Monoclinic CoAu2CuSn2 from first principles

The starting structure is that of CuAuSn (I4/mmm), with half of the Cu replaced by Co in one ordered arrangement.

How was it computed?
The geometry is from PBEsol (VASP, 500 eV cutoff) under symmetry constraints. Single-point runs followed with r2SCAN (VASP). Values from the machine-learned potential PET-OMat-S follow a separate relaxation.

Computing times, on virtual CPUs of a shared Intel Xeon server
Method | k-points | One run
PBEsol (VASP) | 6×5×6 | not given
r2SCAN (VASP) | 6×5×6 | not given
PET-OMat-S | n/a | under 1 s on 1 CPU
PBEsol+DMFT (w2dynamics) | 10×10×10 | 8.7 min on 8 CPUs
One run is the wall time to compute the 12-atom cell from scratch, at fixed geometry with those k-points, plus any analysis of its bands, orbitals and charges, which differs between methods. DMFT's k-points and times are for primitive cells, which can have fewer atoms, and one run covers its bands and all the iterations of its loop.

The relaxed crystal lies within 0.1 Å of the higher symmetry Immm. In a test of crystals so near a higher symmetry, about one in twenty had stopped over 1 meV per atom short of its minimum. The density of states is a broadened average over interpolated bands, and can be 20% or more from the value at the Fermi level itself. Bulk CoAu2CuSn2 was computed with one antiparallel order, which can lower its symmetry. At its relaxed geometry under PBEsol, the parallel order ends about 15 meV per magnetic atom higher, and no other order was tried.

Where are the atoms?
data_CoAu2CuSn2
_symmetry_space_group_name_H-M 'C2/m'
_symmetry_Int_Tables_number 12
_cell_length_a 5.678
_cell_length_b 12.783
_cell_length_c 3.862
_cell_angle_alpha 90
_cell_angle_beta 132.59
_cell_angle_gamma 90
loop_
_atom_site_label
_atom_site_fract_x
_atom_site_fract_y
_atom_site_fract_z
Co1 0 0.5 0.5
Cu1 0 0 0.5
Sn1 0 0.3508 0
Au1 0 0.1357 0

What is known of its stability?
At 0 K, PET-OMat-S finds no imaginary vibration in a supercell of 48 atoms.

What does the calculation predict?
Property | PBEsol | PET-OMat-S | r2SCAN
Formation energy (eV/atom) | −0.054 | −0.032 | n/a
Volume per atom (Å³) | 17.20 | 18.17 | n/a
Bulk modulus (GPa) | n/a | 96 | n/a
Density of states within 0.4 eV of E_F (states/eV per atom) | 0.64 | n/a | 0.55

It has no band gap in PBEsol. Dynamical mean-field theory (PBEsol+DMFT in w2dynamics; U = 7.3 eV and J = 0.88 eV on Co d) describes the paramagnet at 600 K. Such results depend on U and J. The paramagnet is a Fermi liquid. It has a mass enhancement of 1.7 and no large unscreened d moment.